Cubic PtSiS from first principles

PtSiS was modelled from PtSiTe (P213; itself made from PtGeTe by substitution) by replacing Te by S.

VASP relaxed the cell in PBE, with PBE PAW potentials (Si, S, Pt), a 450 eV cutoff, Gaussian smearing of 0.02 eV. That geometry also served for the hybrid HSE06@PBE (GPAW). A copy was also relaxed with the machine-learned potential PET-OMat-S.

Computing times, on virtual CPUs of a shared server
Method | k-points | One run
PBE (VASP) | 4×4×4 | not given
GLLB-SC (GPAW) | 4×4×4 | 1.8 min on 2 CPUs
HSE06@PBE (GPAW) | 2×2×2 | 60 s on 2 CPUs
PET-OMat-S | n/a | under 1 s on 1 CPU
One run is the wall time to compute the 12-atom cell from scratch, at fixed geometry with those k-points, plus any analysis of its bands, orbitals and charges, which differs between methods.

The HSE06@PBE k-mesh misses a band edge, which was reached by a step of 0.51 eV along the PBE bands. Spin-orbit coupling is left out of the properties listed below, though the crystal holds Pt. The formation energy's elemental references include the S8 molecule. In PBE, the conduction edge lies off the points of symmetry and was only roughly located, which at times puts the electron mass 10% or more off.

The crystal is cubic (P213). Its primitive cell in extended XYZ format, in Å:
12
Lattice="5.8327 0 0 0 5.8327 0 0 0 5.8327" pbc="T T T"
Si 0.629 5.204 2.288
Si 5.204 2.288 0.629
Si 2.288 0.629 5.204
Si 3.545 3.545 3.545
S 5.174 0.659 3.575
S 0.659 3.575 5.174
S 3.575 5.174 0.659
S 2.257 2.257 2.257
Pt 2.968 2.865 5.781
Pt 2.865 5.781 2.968
Pt 5.781 2.968 2.865
Pt 0.051 0.051 0.051

At 0 K, PBE finds no imaginary vibration at the zone centre.

Property | Method and value
Band gap (eV) | PBE gives 1.32, HSE06@PBE gives 1.93
Formation energy (eV/atom) | PBE gives −0.699, PET-OMat-S gives −0.706
Volume per atom (Å³) | PBE gives 16.54, PET-OMat-S gives 16.52
Mean static permittivity | PBE gives 20.9
Bulk modulus (GPa) | PBE gives 147, PET-OMat-S gives 140
Harmonic-mean electron mass (m_e) | PBE gives 1.446

In PBE the gap is indirect; the valence edge is mainly S p and Pt p; the conduction edge is mainly Pt d and S p.